Computed properties of TiZr2WN4 (R3m)

This crystal was derived from TiNb2CrN4 (R3m; itself made from TiN by substitution) by replacing Nb by Zr, then replacing Cr by W.

Structure relaxed by r2SCAN in our DFT code. Relaxed separately: PBEsol (our DFT code) and the machine-learned potential PET-OMat-S.

Computing times, on virtual CPUs of a shared AMD EPYC server
Method | k-points | One run
r2SCAN (our DFT code) | 13×13×13 | 2.8 min on 1 CPU
r2SCAN (VASP) | 13×13×13 | not given
PBEsol (our DFT code) | 13×13×13 | 98 s on 1 CPU
OFR2 (VASP) | 13×13×13 | not given
r2SCAN+rVV10 (our DFT code) | 13×13×13 | 1.8 min on 1 CPU
HSE06 (our DFT code) | 11×11×11 | 1.9 min on 12 CPUs
PET-OMat-S | n/a | under 1 s on 1 CPU
PBEsol+DMFT (w2dynamics) | 12×12×12 | not given
One run is the wall time to compute the 8-atom cell from scratch, at fixed geometry with those k-points, plus any analysis of its bands, orbitals and charges, which differs between methods. DMFT's k-points and times are for primitive cells, which can have fewer atoms, and one run covers its bands and all the iterations of its loop.

A machine-learned potential finds that this structure, once disturbed, distorts and gains at least 18 meV per atom. The density of states is a broadened average over interpolated bands, and can be 20% or more from the value at the Fermi level itself.

The crystal is trigonal (R3m). Its primitive cell in POSCAR format:
TiZr2WN4
1.0
1.5691 2.7178 0
-1.5691 2.7178 0
0 -1.8119 10.2061
N Ti W Zr
4 1 1 2
Direct
0.6196 0.6196 0.8587
0.8742 0.8742 0.6225
0.1312 0.1312 0.3937
0.3746 0.3746 0.1237
0.5027 0.5027 0.508
0.2472 0.2472 0.7417
0.9979 0.9979 0.9938
0.7527 0.7527 0.258

Formation energy (eV/atom): r2SCAN gives −1.394, PBEsol gives −1.430, PET-OMat-S gives −1.311
Volume per atom (Å³): r2SCAN gives 10.88, PBEsol gives 10.66, PET-OMat-S gives 10.98
Bulk modulus (GPa): PBEsol gives 300, PET-OMat-S gives 271
Density of states at E_F (states/eV per atom): r2SCAN gives 0.43, PBEsol gives 0.43
Shear modulus (GPa): PBEsol gives 151, PET-OMat-S gives 115
Debye temperature from elasticity (K): PBEsol gives 612, PET-OMat-S gives 540
Highest phonon at Γ (cm⁻¹): PBEsol gives 560, PET-OMat-S gives 552

It has no band gap in r2SCAN, and the states at the Fermi level are mainly Zr d, W d and Ti d. It has none in HSE06 either. Dynamical mean-field theory (PBEsol+DMFT in w2dynamics; U = 4.6 eV and J = 0.57 eV on Ti d; a static U of 6 eV on N p) describes the paramagnet at 600 K. Such results depend on U and J, and some true Mott insulators stay metals. The paramagnet is a Fermi liquid. It has a mass enhancement of 1.0 and no large unscreened d moment.

At 0 K, PBEsol finds no imaginary vibration at the zone centre, though PET-OMat-S finds it unstable, with imaginary vibration in a supercell of 32 atoms (down to 173i cm⁻¹).